Relaxed structures: In2Al3N5

Films of In2Al3N5 with (100) faces were cut to different thicknesses. Each has the bulk's composition, and bare surfaces. Indices refer to the conventional cell of the ordered crystal (C2). The in-plane lattice was held at the bulk's, and all atoms relaxed.

In2Al3N5 (C2), relaxed in HSE06:
{"group": "C2", "cell": {"a": 10.201, "b": 4.618, "c": 7.232, "beta": 134.45}, "sites": [["Al", "2a", 0, 0.7963, 0], ["Al", "4c", 0.1068, 0.3, 0.8093], ["In", "4c", 0.2016, 0.7989, 0.6077], ["N", "2b", 0, 0.107, 0.5], ["N", "4c", 0.0727, 0.5504, 0.2668], ["N", "4c", 0.1879, 0.0241, 0.0703]]}

In2Al3N5 (C2), relaxed in r2SCAN+D3(BJ):
{"group": "C2", "cell": {"a": 10.176, "b": 4.613, "c": 7.218, "beta": 134.36}, "sites": [["Al", "2a", 0, 0.7967, 0], ["Al", "4c", 0.107, 0.2999, 0.8096], ["In", "4c", 0.2014, 0.7984, 0.6075], ["N", "2b", 0, 0.109, 0.5], ["N", "4c", 0.0718, 0.5504, 0.2655], ["N", "4c", 0.1875, 0.0234, 0.0693]]}

The (100) surface of In2Al3N5 (C2), 3.6 Å film, relaxed in HSE06:
10
Lattice="7.228 0 0 0 4.6211 0 0 0 15.9374" pbc="T T F"
In 7.186 1.076 6.553
N 3.572 2.843 7.126
N 1.744 0.569 7.969
N 5.401 0.569 7.969
Al 3.572 1.15 7.969
N 7.186 2.816 7.969
Al 1.876 3.348 7.969
Al 5.269 3.348 7.969
N 3.572 2.843 8.812
In 7.186 1.076 9.385

The (100) surface of In2Al3N5 (C2), 3.6 Å film, relaxed in PBEsol:
10
Lattice="7.2489 0 0 0 4.6252 0 0 0 15.9374" pbc="T T F"
In 7.207 1.065 6.548
N 3.582 2.857 7.129
N 1.759 0.578 7.969
N 5.406 0.578 7.969
Al 3.582 1.137 7.969
N 7.207 2.827 7.969
Al 1.865 3.346 7.969
Al 5.3 3.346 7.969
N 3.582 2.857 8.809
In 7.207 1.065 9.389

The (100) surface of In2Al3N5 (C2), 3.6 Å film, relaxed in r2SCAN:
10
Lattice="7.2451 0 0 0 4.6262 0 0 0 15.9374" pbc="T T F"
In 7.203 1.071 6.547
N 3.581 2.848 7.118
N 1.765 0.57 7.969
N 5.397 0.57 7.969
Al 3.581 1.15 7.969
N 7.203 2.828 7.969
Al 1.877 3.352 7.969
Al 5.284 3.352 7.969
N 3.581 2.848 8.82
In 7.203 1.071 9.39

The (100) surface of In2Al3N5 (C2), 3.6 Å film, relaxed in r2SCAN+D3(BJ):
10
Lattice="7.2175 0 0 0 4.6137 0 0 0 15.9374" pbc="T T F"
In 7.176 1.067 6.547
N 3.567 2.842 7.117
N 1.754 0.57 7.969
N 5.379 0.57 7.969
Al 3.567 1.146 7.969
N 7.176 2.822 7.969
Al 1.867 3.341 7.969
Al 5.267 3.341 7.969
N 3.567 2.842 8.821
In 7.176 1.067 9.391

The (100) surface of In2Al3N5 (C2), 7.3 Å film, relaxed in HSE06:
20
Lattice="7.228 0 0 0 4.6211 0 0 0 19.5832" pbc="T T F"
In 4.317 3.385 6.285
N 2.773 2.162 6.628
N 5.115 0.137 7.451
Al 1.554 3.262 7.5
Al 3.632 1.126 8.009
N 7.186 2.665 7.963
N 2.22 0.006 8.539
Al 5.78 3.519 8.752
In 0.522 1.128 9.264
N 4.438 2.249 9.323
In 2.966 3.439 10.319
N 6.278 4.559 10.26
Al 4.937 1.209 10.831
N 1.268 2.317 11.045
N 3.53 0.355 11.62
Al 7.084 3.437 11.574
Al 1.935 0.951 12.083
N 5.602 2.447 12.132
N 0.715 4.473 12.956
In 6.399 1.074 13.298

The (100) surface of In2Al3N5 (C2), 7.3 Å film, relaxed in PBEsol:
20
Lattice="7.2489 0 0 0 4.6252 0 0 0 19.5832" pbc="T T F"
In 4.336 3.381 6.29
N 2.776 2.152 6.618
N 5.142 0.152 7.453
Al 1.559 3.263 7.492
N 7.2 2.661 7.95
Al 3.642 1.13 8.003
N 2.225 0.009 8.54
Al 5.796 3.526 8.749
In 0.524 1.131 9.267
N 4.455 2.253 9.32
In 2.974 3.444 10.317
N 6.292 4.565 10.263
Al 4.951 1.213 10.834
N 1.273 2.322 11.043
N 3.548 0.349 11.634
Al 7.105 3.442 11.58
Al 1.94 0.951 12.091
N 5.606 2.464 12.131
N 0.722 4.465 12.965
In 6.411 1.068 13.293

The (100) surface of In2Al3N5 (C2), 7.3 Å film, relaxed in r2SCAN:
20
Lattice="7.2451 0 0 0 4.6262 0 0 0 19.5832" pbc="T T F"
In 4.345 3.384 6.264
N 2.783 2.165 6.633
N 5.127 0.138 7.462
Al 1.561 3.272 7.491
Al 3.643 1.13 8.003
N 7.206 2.675 7.956
N 2.231 0.008 8.536
Al 5.793 3.518 8.749
In 0.52 1.126 9.257
N 4.456 2.244 9.323
In 2.977 3.44 10.326
N 6.285 4.558 10.26
Al 4.949 1.205 10.835
N 1.266 2.321 11.047
N 3.535 0.362 11.628
Al 7.099 3.443 11.58
Al 1.935 0.959 12.092
N 5.615 2.451 12.121
N 0.714 4.478 12.95
In 6.397 1.071 13.319

The (100) surface of In2Al3N5 (C2), 7.3 Å film, relaxed in r2SCAN+D3(BJ):
20
Lattice="7.2175 0 0 0 4.6137 0 0 0 19.5832" pbc="T T F"
In 4.355 3.364 6.263
N 2.78 2.16 6.629
N 5.118 0.141 7.462
Al 1.561 3.266 7.486
N 7.179 2.669 7.948
Al 3.631 1.126 8.001
N 2.225 0.007 8.539
Al 5.773 3.511 8.751
In 0.519 1.125 9.256
N 4.439 2.239 9.322
In 2.964 3.432 10.327
N 6.262 4.546 10.261
Al 4.928 1.204 10.832
N 1.258 2.314 11.044
N 3.522 0.362 11.635
Al 7.069 3.433 11.582
Al 1.923 0.959 12.097
N 5.583 2.448 12.122
N 0.703 4.467 12.954
In 6.346 1.057 13.32

The (100) surface of In2Al3N5 (C2), 10.9 Å film, relaxed in HSE06:
30
Lattice="7.228 0 0 0 4.6211 0 0 0 23.229" pbc="T T F"
In 4.341 3.467 6.295
N 2.794 2.247 6.625
N 5.121 0.203 7.492
Al 1.527 3.328 7.456
Al 3.644 1.21 8.014
N 7.176 2.719 7.956
N 2.194 0.1 8.472
Al 5.79 3.575 8.783
In 0.529 1.213 9.311
N 4.437 2.297 9.376
In 2.869 3.548 10.174
N 6.306 4.601 10.284
Al 5.026 1.255 10.882
N 1.302 2.378 11.017
N 3.53 0.361 11.614
Al 7.144 3.519 11.614
N 5.759 2.378 12.212
Al 2.034 1.255 12.347
N 0.755 4.601 12.945
In 4.192 3.548 13.055
In 6.532 1.213 13.918
N 2.624 2.297 13.853
Al 1.27 3.575 14.446
N 4.866 0.1 14.757
Al 3.417 1.21 15.215
N 7.112 2.719 15.273
N 1.94 0.203 15.737
Al 5.533 3.328 15.773
N 4.267 2.247 16.604
In 2.719 3.467 16.934

The (100) surface of In2Al3N5 (C2), 10.9 Å film, relaxed in PBEsol:
30
Lattice="7.2489 0 0 0 4.6252 0 0 0 23.229" pbc="T T F"
In 4.364 3.466 6.297
N 2.799 2.238 6.614
Al 1.533 3.33 7.443
N 5.146 0.217 7.497
N 7.19 2.717 7.938
Al 3.654 1.215 8.008
N 2.197 0.105 8.467
Al 5.804 3.579 8.78
In 0.528 1.214 9.304
N 4.454 2.298 9.377
In 2.875 3.55 10.169
N 6.322 4.605 10.286
Al 5.041 1.255 10.883
N 1.301 2.379 11.013
N 3.54 0.361 11.614
Al 7.165 3.524 11.614
N 5.78 2.379 12.216
Al 2.04 1.255 12.346
N 0.759 4.605 12.943
In 4.206 3.55 13.06
In 6.553 1.214 13.925
N 2.627 2.298 13.852
Al 1.277 3.579 14.449
N 4.884 0.105 14.762
Al 3.427 1.215 15.221
N 7.14 2.717 15.291
N 1.935 0.217 15.732
Al 5.548 3.33 15.785
N 4.282 2.238 16.615
In 2.717 3.466 16.932

The (100) surface of In2Al3N5 (C2), 10.9 Å film, relaxed in r2SCAN:
30
Lattice="7.2451 0 0 0 4.6262 0 0 0 23.229" pbc="T T F"
In 4.378 3.467 6.271
N 2.808 2.252 6.626
Al 1.54 3.341 7.44
N 5.136 0.205 7.501
N 7.202 2.732 7.946
Al 3.658 1.215 8.004
N 2.207 0.104 8.463
Al 5.806 3.575 8.778
In 0.53 1.211 9.3
N 4.458 2.294 9.373
In 2.877 3.548 10.171
N 6.319 4.601 10.284
Al 5.041 1.253 10.882
N 1.3 2.377 11.018
N 3.539 0.366 11.614
Al 7.161 3.521 11.614
N 5.777 2.377 12.21
Al 2.037 1.253 12.347
N 0.759 4.601 12.945
In 4.201 3.548 13.058
In 6.547 1.211 13.929
N 2.619 2.294 13.855
Al 1.271 3.575 14.451
N 4.87 0.104 14.766
Al 3.419 1.215 15.225
N 7.12 2.732 15.283
N 1.942 0.205 15.728
Al 5.538 3.341 15.789
N 4.269 2.252 16.603
In 2.699 3.467 16.958

The (100) surface of In2Al3N5 (C2), 10.9 Å film, relaxed in r2SCAN+D3(BJ):
30
Lattice="7.2175 0 0 0 4.6137 0 0 0 23.229" pbc="T T F"
In 4.393 3.447 6.277
N 2.809 2.247 6.628
Al 1.54 3.334 7.437
N 5.129 0.208 7.508
N 7.174 2.725 7.941
Al 3.649 1.21 8.008
N 2.201 0.104 8.468
Al 5.788 3.567 8.785
In 0.528 1.209 9.299
N 4.445 2.288 9.378
In 2.867 3.539 10.173
N 6.297 4.588 10.288
Al 5.023 1.25 10.885
N 1.294 2.37 11.016
N 3.525 0.366 11.614
Al 7.134 3.512 11.614
N 5.756 2.37 12.213
Al 2.027 1.25 12.344
N 0.753 4.588 12.941
In 4.183 3.539 13.056
In 6.522 1.209 13.93
N 2.605 2.288 13.851
Al 1.262 3.567 14.444
N 4.849 0.104 14.761
Al 3.401 1.21 15.221
N 7.093 2.725 15.288
N 1.921 0.208 15.721
Al 5.51 3.334 15.792
N 4.241 2.247 16.601
In 2.657 3.447 16.952

The (100) surface of In2Al3N5 (C2), 14.6 Å film, relaxed in HSE06:
40
Lattice="7.228 0 0 0 4.6211 0 0 0 26.8748" pbc="T T F"
In 4.341 3.5 6.297
N 2.79 2.282 6.622
N 5.122 0.239 7.489
Al 1.531 3.365 7.459
Al 3.643 1.244 8.009
N 7.183 2.756 7.966
N 2.199 0.133 8.48
Al 5.794 3.614 8.784
In 0.541 1.254 9.321
N 4.433 2.336 9.363
In 2.872 3.579 10.187
N 6.314 0.024 10.286
Al 5.012 1.29 10.859
N 1.308 2.406 11.041
N 3.533 0.391 11.62
Al 7.159 3.565 11.617
N 5.737 2.448 12.159
Al 2.045 1.278 12.376
N 0.761 4.616 12.993
In 4.187 3.583 13.094
In 6.446 1.272 13.781
N 2.644 2.305 13.882
Al 1.36 3.589 14.499
N 4.895 0.138 14.716
Al 3.473 1.254 15.258
N 7.1 2.702 15.255
N 2.097 0.095 15.834
Al 5.62 3.601 16.015
N 4.319 2.334 16.589
In 0.532 1.268 16.688
N 6.2 0.025 17.512
In 2.864 3.564 17.554
Al 4.839 1.303 18.091
N 1.206 2.444 18.395
N 3.45 0.445 18.909
Al 6.99 3.554 18.865
Al 1.873 1.055 19.415
N 5.51 2.549 19.386
N 0.614 4.592 20.253
In 6.292 1.189 20.577

The (100) surface of In2Al3N5 (C2), 14.6 Å film, relaxed in PBEsol:
40
Lattice="7.2489 0 0 0 4.6252 0 0 0 26.8748" pbc="T T F"
In 4.364 3.497 6.297
N 2.793 2.272 6.607
Al 1.535 3.367 7.444
N 5.147 0.253 7.491
N 7.195 2.754 7.947
Al 3.651 1.248 7.999
N 2.199 0.138 8.472
Al 5.807 3.619 8.779
In 0.538 1.256 9.313
N 4.448 2.338 9.36
In 2.876 3.581 10.178
N 6.33 0.024 10.286
Al 5.025 1.291 10.857
N 1.307 2.407 11.037
N 3.54 0.392 11.616
Al 7.18 3.572 11.616
N 5.756 2.45 12.158
Al 2.049 1.279 12.374
N 0.765 4.619 12.993
In 4.199 3.584 13.09
In 6.465 1.272 13.785
N 2.649 2.306 13.881
Al 1.366 3.591 14.501
N 4.907 0.138 14.717
Al 3.483 1.259 15.259
N 7.123 2.705 15.259
N 2.107 0.095 15.838
Al 5.638 3.603 16.018
N 4.333 2.337 16.589
In 0.538 1.268 16.697
N 6.215 0.025 17.515
In 2.876 3.568 17.562
Al 4.856 1.306 18.096
N 1.215 2.451 18.403
N 3.469 0.441 18.928
Al 7.013 3.561 18.875
Al 1.88 1.055 19.43
N 5.516 2.565 19.384
N 0.621 4.584 20.268
In 6.3 1.185 20.578

The (100) surface of In2Al3N5 (C2), 14.6 Å film, relaxed in r2SCAN:
40
Lattice="7.2451 0 0 0 4.6262 0 0 0 26.8748" pbc="T T F"
In 4.38 3.499 6.266
N 2.807 2.288 6.618
Al 1.544 3.378 7.44
N 5.139 0.239 7.494
Al 3.658 1.25 7.994
N 7.21 2.769 7.952
N 2.213 0.138 8.466
Al 5.812 3.615 8.775
In 0.545 1.253 9.308
N 4.456 2.333 9.356
In 2.882 3.58 10.179
N 6.33 0.019 10.282
Al 5.029 1.289 10.854
N 1.31 2.407 11.041
N 3.543 0.398 11.616
Al 7.179 3.569 11.614
N 5.757 2.448 12.152
Al 2.05 1.278 12.374
N 0.768 4.616 12.99
In 4.198 3.582 13.091
In 6.46 1.269 13.784
N 2.645 2.303 13.884
Al 1.363 3.591 14.501
N 4.901 0.135 14.723
Al 3.479 1.255 15.261
N 7.114 2.711 15.259
N 2.103 0.094 15.834
Al 5.629 3.602 16.02
N 4.328 2.332 16.593
In 0.53 1.267 16.696
N 6.202 0.02 17.519
In 2.868 3.566 17.567
Al 4.846 1.302 18.1
N 1.199 2.451 18.409
N 3.447 0.456 18.923
Al 7 3.563 18.881
Al 1.869 1.065 19.435
N 5.519 2.553 19.381
N 0.606 4.601 20.257
In 6.278 1.186 20.608

The (100) surface of In2Al3N5 (C2), 14.6 Å film, relaxed in r2SCAN+D3(BJ):
40
Lattice="7.2175 0 0 0 4.6137 0 0 0 26.8748" pbc="T T F"
In 4.394 3.48 6.279
N 2.809 2.282 6.624
Al 1.547 3.371 7.442
N 5.134 0.244 7.505
Al 3.651 1.246 8.003
N 7.185 2.761 7.953
N 2.21 0.138 8.475
Al 5.796 3.606 8.787
In 0.546 1.251 9.312
N 4.444 2.327 9.364
In 2.874 3.571 10.185
N 6.31 0.019 10.291
Al 5.013 1.286 10.86
N 1.306 2.399 11.044
N 3.532 0.398 11.62
Al 7.154 3.559 11.619
N 5.737 2.442 12.155
Al 2.043 1.274 12.375
N 0.767 4.603 12.992
In 4.181 3.572 13.091
In 6.436 1.265 13.784
N 2.633 2.296 13.883
Al 1.357 3.581 14.499
N 4.881 0.135 14.72
Al 3.463 1.252 15.256
N 7.085 2.705 15.255
N 2.094 0.092 15.831
Al 5.604 3.592 16.014
N 4.307 2.326 16.584
In 0.525 1.264 16.689
N 6.173 0.02 17.51
In 2.854 3.558 17.562
Al 4.821 1.3 18.088
N 1.19 2.445 18.399
N 3.432 0.454 18.922
Al 6.966 3.552 18.872
Al 1.852 1.064 19.433
N 5.483 2.55 19.37
N 0.591 4.589 20.251
In 6.223 1.174 20.596
